Trigonal BaNaMg2In2 from first principles

BaNaMg2In2 was modelled from BaCaMg2In2 (P-3m1) by replacing Ca by Na.

How was it computed?
The geometry is from r2SCAN (our DFT code, 500 eV cutoff) under symmetry constraints. Values from the hybrid HSE06 (our DFT code) follow a separate relaxation.

Computing times, on virtual CPUs of a shared AMD EPYC server
Method | k-points | One run
r2SCAN (our DFT code) | 8×8×4 | 55 s on 1 CPU
LAK (VASP) | 8×8×4 | not given
HSE06 (our DFT code) | 7×7×3 | 54 s on 2 CPUs
One run is the wall time to compute the 6-atom cell from scratch, at fixed geometry with those k-points, plus any analysis of its bands, orbitals and charges, which differs between methods.

The plasma energy is the unscreened one, from the bands' slopes on the Fermi surface, which was sampled on a fine grid of its own, and not on the k-mesh. It is not the plasmon's energy, which is shifted by transitions between bands. Among metals that have been measured, Drude fits to optical data mostly come within 10% of such values for simple and noble metals. They are up to about 40% lower for transition metals and their compounds, and lower still for strongly correlated ones. The mean over directions is a root mean square, and can be far from the value in any one direction: here the values in the basal plane and along c differ by a factor of up to 1.5. The resistivity is only the part that phonons cause in a perfect, ordered crystal, by the Boltzmann equation with harmonic phonons and no thermal expansion. In tests, half of 74 compounds measured 1.1 to 2 times r2SCAN's value, or 1.2 to 2.1 times PBEsol's, in part from their defects. A quarter measured more, carbides often several times as much, and a few about a third less than was computed. The mean over directions is the inverse of the mean conductivity, and is near a polycrystal's value. HSE06 tends to make a metal's bands too wide and its moments too large, so a GGA is often nearer to measurement.

Where are the atoms?
{"space_group": "P-3m1 (No. 164)", "abc_angstrom": [5.085, 5.085, 8.221], "angles": [90, 90, 120], "sites": [["Mg", "2d", 0.3333, 0.6667, 0.3325], ["Na", "1b", 0, 0, 0.5], ["In", "2d", 0.6667, 0.3333, 0.288], ["Ba", "1a", 0, 0, 0]]}

What does the calculation predict?
Method | Formation energy (eV/atom) | Volume per atom (Å³) | Resistivity from phonons at 300 K (mean over directions), in μΩ cm | Drude plasma energy (mean over directions), in eV
r2SCAN | −0.273 | 30.68 | 45.7 | 3.62
HSE06 | −0.233 | 30.83 | n/a | n/a

It has no band gap in r2SCAN, and the states at the Fermi level are mainly In p. It has none in HSE06 either. r2SCAN-L in the program VASP has no result, as it failed a test of convergence.

What is known of its stability?
At 0 K, r2SCAN finds no imaginary vibration in a supercell of 48 atoms.